Relaxed structures: Pt3Ag2

Films of Pt3Ag2 with (110) faces were cut to different thicknesses. Each has the bulk's composition, and bare surfaces. Indices refer to the conventional cell of the ordered crystal (I4/mmm). On the cubic axes of the simpler crystal in which Ag and Pt aren't told apart, (110) is of the type {100}. The in-plane lattice was held at the bulk's, and all atoms relaxed.

Pt3Ag2 (I4/mmm), relaxed in PBEsol:
{"group": "I4/mmm", "cell": {"a": 2.776, "c": 20.213}, "sites": [["Ag", "4e", 0, 0, 0.1979], ["Pt", "2a", 0, 0, 0], ["Pt", "4e", 0, 0, 0.4038]]}

The (110) surface of Pt3Ag2 (I4/mmm), 3.9 Å film, relaxed in r2SCAN:
10
Lattice="3.95 0 0 -1.975 10.226 0 0 0 14.9557" pbc="T T F"
Pt 1.975 0 6.489
Ag 1.975 4.001 6.477
Ag 0 6.225 6.477
Pt 0 1.88 6.57
Pt 1.975 8.346 6.57
Pt 1.975 1.88 8.385
Pt 0 8.346 8.385
Pt 0 0 8.467
Ag 0 4.001 8.479
Ag 1.975 6.225 8.479

The (110) surface of Pt3Ag2 (I4/mmm), 3.9 Å film, relaxed in PBEsol:
10
Lattice="3.9265 0 0 -1.9633 10.1042 0 0 0 14.9557" pbc="T T F"
Pt 1.963 0 6.499
Ag 1.963 3.96 6.489
Ag 0 6.144 6.489
Pt 0 1.869 6.569
Pt 1.963 8.235 6.569
Pt 1.963 1.869 8.387
Pt 0 8.235 8.387
Pt 0 0 8.457
Ag 0 3.96 8.466
Ag 1.963 6.144 8.466

The (110) surface of Pt3Ag2 (I4/mmm), 5.9 Å film, relaxed in r2SCAN:
15
Lattice="3.95 0 0 -1.975 10.226 0 0 0 16.9113" pbc="T T F"
Ag 1.975 4.001 6.376
Ag 0 6.225 6.376
Pt 1.975 0 6.599
Pt 0 1.896 6.588
Pt 1.975 8.33 6.588
Pt 0 0 8.456
Pt 1.975 2.088 8.456
Ag 0 4.112 8.456
Ag 1.975 6.114 8.456
Pt 0 8.138 8.456
Pt 1.975 0 10.312
Pt 0 1.896 10.324
Pt 1.975 8.33 10.324
Ag 1.975 4.001 10.535
Ag 0 6.225 10.535

The (110) surface of Pt3Ag2 (I4/mmm), 5.9 Å film, relaxed in PBEsol:
15
Lattice="3.9265 0 0 -1.9633 10.1042 0 0 0 16.9113" pbc="T T F"
Ag 1.963 3.96 6.408
Ag 0 6.145 6.408
Pt 1.963 0 6.598
Pt 0 1.882 6.587
Pt 1.963 8.222 6.587
Pt 0 0 8.456
Pt 1.963 2.049 8.456
Ag 0 4.058 8.456
Ag 1.963 6.046 8.456
Pt 0 8.055 8.456
Pt 1.963 0 10.314
Pt 0 1.882 10.325
Pt 1.963 8.222 10.325
Ag 1.963 3.96 10.503
Ag 0 6.145 10.503

The (110) surface of Pt3Ag2 (I4/mmm), 7.8 Å film, relaxed in r2SCAN:
20
Lattice="3.95 0 0 -1.975 10.226 0 0 0 18.867" pbc="T T F"
Ag 1.975 3.954 6.329
Ag 0 6.272 6.329
Pt 1.975 0 6.609
Pt 0 1.875 6.611
Pt 1.975 8.351 6.611
Ag 0 4.114 8.365
Ag 1.975 6.112 8.365
Pt 0 0 8.529
Pt 1.975 2.064 8.478
Pt 0 8.162 8.478
Pt 1.975 0 10.338
Pt 0 2.064 10.389
Pt 1.975 8.162 10.389
Ag 1.975 4.114 10.502
Ag 0 6.112 10.502
Pt 0 0 12.258
Pt 1.975 1.875 12.256
Pt 0 8.351 12.256
Ag 0 3.954 12.538
Ag 1.975 6.272 12.538

The (110) surface of Pt3Ag2 (I4/mmm), 7.8 Å film, relaxed in PBEsol:
20
Lattice="3.9265 0 0 -1.9633 10.1042 0 0 0 18.867" pbc="T T F"
Ag 1.963 3.924 6.37
Ag 0 6.181 6.37
Pt 1.963 0 6.61
Pt 0 1.866 6.617
Pt 1.963 8.238 6.617
Ag 0 4.062 8.383
Ag 1.963 6.042 8.383
Pt 0 0 8.524
Pt 1.963 2.03 8.478
Pt 0 8.074 8.478
Pt 1.963 0 10.343
Pt 0 2.03 10.389
Pt 1.963 8.074 10.389
Ag 1.963 4.062 10.484
Ag 0 6.042 10.484
Pt 0 0 12.257
Pt 1.963 1.866 12.25
Pt 0 8.238 12.25
Ag 0 3.924 12.497
Ag 1.963 6.181 12.497
